Relaxed structures: Ge3N4

One point defect at a time was put into Ge3N4: N vacancy (site 2 of 2); H interstitial. The perfect cell has 28 atoms. Its lattice was held, and the atoms relaxed.

A neutral H interstitial in Ge3N4 (P63/m), 28-atom cell, spin-polarized, relaxed in PBE (GPAW):
{"group": "P3", "cell": {"a": 8.157, "c": 6.247}, "sites": [["Ge", "3d", 0.1706, 0.7633, 0.5806], ["Ge", "3d", 0.1714, 0.7636, 0.0784], ["Ge", "3d", 0.3924, 0.1627, 0.3288], ["Ge", "3d", 0.4034, 0.1693, 0.83], ["H", "1c", "2/3", "1/3", 0.5309], ["N", "1b", "1/3", "2/3", 0.0796], ["N", "1b", "1/3", "2/3", 0.5793], ["N", "1c", "2/3", "1/3", 0.361], ["N", "1c", "2/3", "1/3", 0.8197], ["N", "3d", 0.0273, 0.7011, 0.8301], ["N", "3d", 0.0295, 0.7045, 0.3287], ["N", "3d", 0.3333, 0.0256, 0.5807], ["N", "3d", 0.3393, 0.0264, 0.0785]]}
